Relaxed structures: AlIn2GaAs2Sb2

One point defect at a time was put into AlIn2GaAs2Sb2: In vacancy; Al-on-In antisite. The perfect cell has 32 atoms. Its lattice was held, and the atoms relaxed.

A neutral In vacancy in AlIn2GaAs2Sb2 (Pmm2), 32-atom cell, relaxed in PBEsol (VASP):
31
Lattice="-8.5837 0 -6.1144 8.5837 0 -6.1144 0 -8.6803 -6.1144" pbc="T T T"
As 2.146 -8.633 -15.275
Ga -4.398 -8.676 -13.862
Al 0.099 -4.341 -13.899
Sb 0.031 -6.541 -12.351
Sb 4.261 -6.541 -12.351
Sb -4.322 -6.483 -12.347
Sb -0.162 -2.167 -12.327
In 2.146 -2.166 -10.66
In -2.145 -6.521 -10.575
In 6.437 -6.521 -10.575
In -2.419 -2.157 -10.553
In 2.146 -6.699 -10.509
In -6.438 -6.336 -10.504
As 2.146 -4.391 -9.169
As -6.438 -4.044 -9.205
As -2.173 -4.332 -9.025
As 6.464 -4.332 -9.025
As -2.176 -0.005 -9.007
Al -4.39 -4.341 -7.785
Al 0.064 -4.289 -7.773
Al 4.228 -4.289 -7.773
Ga 0.106 -8.676 -7.748
Ga 0.072 -0.058 -7.739
Ga 4.22 -0.058 -7.739
Sb 0.03 -6.483 -6.232
Sb -4.13 -2.167 -6.212
Sb 0.574 -2.168 -6.139
Sb 3.718 -2.168 -6.139
In -1.873 -2.157 -4.439
As 2.146 -0.302 -3.076
As -2.116 -0.005 -2.892

A neutral Al-on-In antisite in AlIn2GaAs2Sb2 (Pmm2), 32-atom cell, relaxed in PBEsol (VASP):
32
Lattice="-8.5837 0 -6.1144 8.5837 0 -6.1144 0 -8.6803 -6.1144" pbc="T T T"
As 2.146 -8.662 -15.174
Al 0.011 -4.319 -13.903
Sb -4.296 -6.528 -12.361
Sb 0.004 -6.495 -12.36
Sb 4.287 -6.495 -12.36
Sb -0.013 -2.172 -12.341
In -6.438 -6.486 -10.591
In -2.146 -6.52 -10.586
In 2.146 -6.549 -10.589
In 6.438 -6.52 -10.586
In -2.173 -2.162 -10.591
In 2.146 -2.16 -10.583
As 2.146 -4.356 -9.071
As -2.135 -4.334 -9.063
As 6.427 -4.334 -9.063
As -6.438 -4.232 -9.149
As -2.135 -0.008 -9.05
Al -4.303 -4.319 -7.788
Ga -4.303 -0.024 -7.751
Al 0.013 -4.328 -7.738
Al 4.279 -4.328 -7.738
Ga 0.014 -0.012 -7.703
Ga 4.278 -0.012 -7.703
Sb 0.004 -6.528 -6.247
Sb -4.279 -2.172 -6.226
Sb 0.1 -2.169 -6.158
Sb 4.192 -2.169 -6.158
In -2.119 -2.162 -4.477
Al 2.146 -2.159 -4.456
As 2.146 -0.1 -3.017
As -2.157 -0.008 -2.936
Ga 0.011 -0.024 -1.637
